Relaxed structures: Si3N4

Shear strain was applied to Si3N4 between [001] and [110]. The strain is the decrease of the right angle between them, in hundredths of a radian. Only the atoms relaxed in the strained cells.

Si3N4 (Fd-3m), relaxed in OFR2 (VASP):
{"group": "Fd-3m", "origin": 2, "cell": {"a": 7.763}, "sites": [["N", "32e", 0.0075, 0.0075, 0.7425], ["Si", "8a", 0.125, 0.125, 0.125], ["Si", "16d", 0, 0, 0.5]]}

Si3N4 (Fd-3m), +1.8% shear strain between [001] and [110], relaxed in r2SCAN (our DFT code):
{"group": "C2/m", "cell": {"a": 9.387, "b": 5.466, "c": 5.466, "beta": 124.58}, "sites": [["N", "4i", 0.2425, 0.5, 0.2272], ["N", "4i", 0.2427, 0.5, 0.7572], ["N", "8j", 0.0074, 0.2648, 0.7573], ["Si", "2b", 0, 0.5, 0], ["Si", "2d", 0, 0.5, 0.5], ["Si", "4e", 0.25, 0.25, 0], ["Si", "4i", 0.125, 0, 0.3761]]}

Si3N4 (Fd-3m), +1.8% shear strain between [001] and [110], relaxed in PBEsol (our DFT code):
{"group": "C2/m", "cell": {"a": 9.404, "b": 5.476, "c": 5.476, "beta": 124.58}, "sites": [["N", "4i", 0.2425, 0.5, 0.2272], ["N", "4i", 0.2426, 0.5, 0.7573], ["N", "8j", 0.0074, 0.2649, 0.7573], ["Si", "2b", 0, 0.5, 0], ["Si", "2d", 0, 0.5, 0.5], ["Si", "4e", 0.25, 0.25, 0], ["Si", "4i", 0.125, 0, 0.3762]]}

Si3N4 (Fd-3m), +1.8% shear strain between [001] and [110], relaxed in LDA (VASP):
{"group": "C2/m", "cell": {"a": 9.36, "b": 5.45, "c": 5.45, "beta": 124.58}, "sites": [["N", "4i", 0.2425, 0.5, 0.2273], ["N", "4i", 0.2426, 0.5, 0.7573], ["N", "8j", 0.0074, 0.2649, 0.7573], ["Si", "2b", 0, 0.5, 0], ["Si", "2d", 0, 0.5, 0.5], ["Si", "4e", 0.25, 0.25, 0], ["Si", "4i", 0.125, 0, 0.3762]]}

Si3N4 (Fd-3m), +1.8% shear strain between [001] and [110], relaxed in r2SCAN+D3(BJ) (our DFT code):
{"group": "C2/m", "cell": {"a": 9.358, "b": 5.449, "c": 5.449, "beta": 124.58}, "sites": [["N", "4i", 0.2425, 0.5, 0.2274], ["N", "4i", 0.2427, 0.5, 0.7572], ["N", "8j", 0.0074, 0.2647, 0.7572], ["Si", "2b", 0, 0.5, 0], ["Si", "2d", 0, 0.5, 0.5], ["Si", "4e", 0.25, 0.25, 0], ["Si", "4i", 0.125, 0, 0.3761]]}

Si3N4 (Fd-3m), +1.8% shear strain between [001] and [110], relaxed in OFR2 (VASP):
{"group": "C2/m", "cell": {"a": 9.427, "b": 5.489, "c": 5.489, "beta": 124.58}, "sites": [["N", "4i", 0.2424, 0.5, 0.227], ["N", "4i", 0.2425, 0.5, 0.7573], ["N", "8j", 0.0075, 0.265, 0.7574], ["Si", "2b", 0, 0.5, 0], ["Si", "2d", 0, 0.5, 0.5], ["Si", "4e", 0.25, 0.25, 0], ["Si", "4i", 0.125, 0, 0.3761]]}

Si3N4 (Fd-3m), +3.6% shear strain between [001] and [110], relaxed in r2SCAN (our DFT code):
{"group": "C2/m", "cell": {"a": 9.307, "b": 5.466, "c": 5.467, "beta": 123.88}, "sites": [["N", "4i", 0.2423, 0.5, 0.2266], ["N", "4i", 0.2427, 0.5, 0.7571], ["N", "8j", 0.0074, 0.2648, 0.7571], ["Si", "2b", 0, 0.5, 0], ["Si", "2d", 0, 0.5, 0.5], ["Si", "4e", 0.25, 0.25, 0], ["Si", "4i", 0.1249, 0, 0.3771]]}

Si3N4 (Fd-3m), +3.6% shear strain between [001] and [110], relaxed in PBEsol (our DFT code):
{"group": "C2/m", "cell": {"a": 9.323, "b": 5.476, "c": 5.476, "beta": 123.88}, "sites": [["N", "4i", 0.2423, 0.5, 0.2267], ["N", "4i", 0.2427, 0.5, 0.7571], ["N", "8j", 0.0074, 0.2649, 0.7571], ["Si", "2b", 0, 0.5, 0], ["Si", "2d", 0, 0.5, 0.5], ["Si", "4e", 0.25, 0.25, 0], ["Si", "4i", 0.1249, 0, 0.3774]]}

Si3N4 (Fd-3m), +3.6% shear strain between [001] and [110], relaxed in LDA (VASP):
{"group": "C2/m", "cell": {"a": 9.28, "b": 5.45, "c": 5.451, "beta": 123.88}, "sites": [["N", "4i", 0.2424, 0.5, 0.2269], ["N", "4i", 0.2427, 0.5, 0.7572], ["N", "8j", 0.0074, 0.2648, 0.7571], ["Si", "2b", 0, 0.5, 0], ["Si", "2d", 0, 0.5, 0.5], ["Si", "4e", 0.25, 0.25, 0], ["Si", "4i", 0.1249, 0, 0.3774]]}

Si3N4 (Fd-3m), +3.6% shear strain between [001] and [110], relaxed in r2SCAN+D3(BJ) (our DFT code):
{"group": "C2/m", "cell": {"a": 9.278, "b": 5.449, "c": 5.45, "beta": 123.88}, "sites": [["N", "4i", 0.2424, 0, 0.7269], ["N", "4i", 0.2428, 0, 0.257], ["N", "8j", 0.0073, 0.2353, 0.257], ["Si", "2a", 0, 0, 0], ["Si", "2c", 0, 0, 0.5], ["Si", "4f", 0.25, 0.25, 0.5], ["Si", "4i", 0.1249, 0.5, 0.8772]]}

Si3N4 (Fd-3m), +3.6% shear strain between [001] and [110], relaxed in OFR2 (VASP):
{"group": "C2/m", "cell": {"a": 9.346, "b": 5.489, "c": 5.49, "beta": 123.88}, "sites": [["N", "4i", 0.2423, 0.5, 0.2264], ["N", "4i", 0.2426, 0.5, 0.7572], ["N", "8j", 0.0075, 0.265, 0.7571], ["Si", "2b", 0, 0.5, 0], ["Si", "2d", 0, 0.5, 0.5], ["Si", "4e", 0.25, 0.25, 0], ["Si", "4i", 0.1249, 0, 0.3772]]}

Si3N4 (Fd-3m), +5.4% shear strain between [001] and [110], relaxed in r2SCAN (our DFT code):
{"group": "C2/m", "cell": {"a": 9.227, "b": 5.466, "c": 5.468, "beta": 123.19}, "sites": [["N", "4i", 0.2421, 0.5, 0.2259], ["N", "4i", 0.2428, 0.5, 0.7569], ["N", "8j", 0.0073, 0.2648, 0.7568], ["Si", "2b", 0, 0.5, 0], ["Si", "2d", 0, 0.5, 0.5], ["Si", "4e", 0.25, 0.25, 0], ["Si", "4i", 0.1248, 0, 0.378]]}

Si3N4 (Fd-3m), +5.4% shear strain between [001] and [110], relaxed in PBEsol (our DFT code):
{"group": "C2/m", "cell": {"a": 9.243, "b": 5.476, "c": 5.478, "beta": 123.19}, "sites": [["N", "4i", 0.2422, 0.5, 0.226], ["N", "4i", 0.2427, 0.5, 0.757], ["N", "8j", 0.0073, 0.2648, 0.7568], ["Si", "2b", 0, 0.5, 0], ["Si", "2d", 0, 0.5, 0.5], ["Si", "4e", 0.25, 0.25, 0], ["Si", "4i", 0.1248, 0, 0.3784]]}

Si3N4 (Fd-3m), +5.4% shear strain between [001] and [110], relaxed in LDA (VASP):
{"group": "C2/m", "cell": {"a": 9.2, "b": 5.45, "c": 5.452, "beta": 123.19}, "sites": [["N", "4i", 0.2423, 0.5, 0.2263], ["N", "4i", 0.2427, 0.5, 0.7571], ["N", "8j", 0.0073, 0.2648, 0.7569], ["Si", "2b", 0, 0.5, 0], ["Si", "2d", 0, 0.5, 0.5], ["Si", "4e", 0.25, 0.25, 0], ["Si", "4i", 0.1248, 0, 0.3785]]}

Si3N4 (Fd-3m), +5.4% shear strain between [001] and [110], relaxed in r2SCAN+D3(BJ) (our DFT code):
{"group": "C2/m", "cell": {"a": 9.198, "b": 5.449, "c": 5.451, "beta": 123.19}, "sites": [["N", "4i", 0.2422, 0, 0.7262], ["N", "4i", 0.2428, 0, 0.2569], ["N", "8j", 0.0072, 0.2353, 0.2568], ["Si", "2a", 0, 0, 0], ["Si", "2c", 0, 0, 0.5], ["Si", "4f", 0.25, 0.25, 0.5], ["Si", "4i", 0.1248, 0.5, 0.8782]]}

Si3N4 (Fd-3m), +5.4% shear strain between [001] and [110], relaxed in OFR2 (VASP):
{"group": "C2/m", "cell": {"a": 9.266, "b": 5.489, "c": 5.491, "beta": 123.19}, "sites": [["N", "4i", 0.2421, 0.5, 0.2258], ["N", "4i", 0.2426, 0.5, 0.7571], ["N", "8j", 0.0074, 0.265, 0.7569], ["Si", "2b", 0, 0.5, 0], ["Si", "2d", 0, 0.5, 0.5], ["Si", "4e", 0.25, 0.25, 0], ["Si", "4i", 0.1248, 0, 0.3783]]}
